Crystal record: La4Zn4SiGe3 (C2)

La4Zn4SiGe3 was built from LaZnSi (I-4m2) by replacing 75% of the Si by Ge in an ordered pattern.

PBEsol: plane-wave DFT, gave the structure
HSE06: hybrid DFT, relaxed for itself
MACE-MPA-0: machine-learned potential, relaxed for itself
r2SCAN: meta-GGA DFT, relaxed for itself

Computing times, on virtual CPUs of a shared AMD EPYC server
Method | k-points | One run
PBEsol | 6×6×6 | 2.2 min on 1 CPU
r2SCAN | 6×6×6 | 2.3 min on 1 CPU
HSE06 | 6×6×6 | 95 s on 12 CPUs
MACE-MPA-0 | n/a | under 1 s on 1 CPU
One run is the wall time to compute the 12-atom cell from scratch, at fixed geometry with those k-points, plus any analysis of its bands, orbitals and charges, which differs between methods.

HSE06 tends to make a metal's bands too wide and its moments too large, so a GGA is often nearer to measurement. The density of states is a broadened average over interpolated bands, and can be 20% or more from the value at the Fermi level itself.

Formation energy (eV/atom): PBEsol gives −0.671, HSE06 gives −0.726, MACE-MPA-0 gives −0.664, r2SCAN gives −0.732
Volume per atom (Å³): PBEsol gives 22.11, HSE06 gives 23.03, MACE-MPA-0 gives 23.19, r2SCAN gives 22.92
Bulk modulus (GPa): PBEsol gives 79, MACE-MPA-0 gives 68, r2SCAN gives 75
Density of states within 0.4 eV of E_F (states/eV per atom): PBEsol gives 0.55, HSE06 gives 0.41, r2SCAN gives 0.49
Shear modulus (GPa): PBEsol gives 56, MACE-MPA-0 gives 47, r2SCAN gives 55
Debye temperature from elasticity (K): PBEsol gives 341, MACE-MPA-0 gives 313, r2SCAN gives 340

It has no band gap in PBEsol. It has none in HSE06 either.

At 0 K, PBEsol finds no imaginary vibration at the zone centre.

The crystal is monoclinic, C2 (No. 5), with a = 6.026 Å, b = 14.610 Å, c = 6.026 Å, β = 90.2°. Its sites are Ge 2a (0, 0.0823, 0), 2b (0, 0.5848, 1/2), 2b (0, 0.4146, 1/2); Si 2a (0, 0.9162, 0); Zn 4c (0.246, 0.8336, 0.245), 4c (0.248, 0.1677, 0.750); La 4c (0.250, 0.2504, 0.250), 2a (0, 0.4995, 0), 2b (0, 0.9992, 1/2).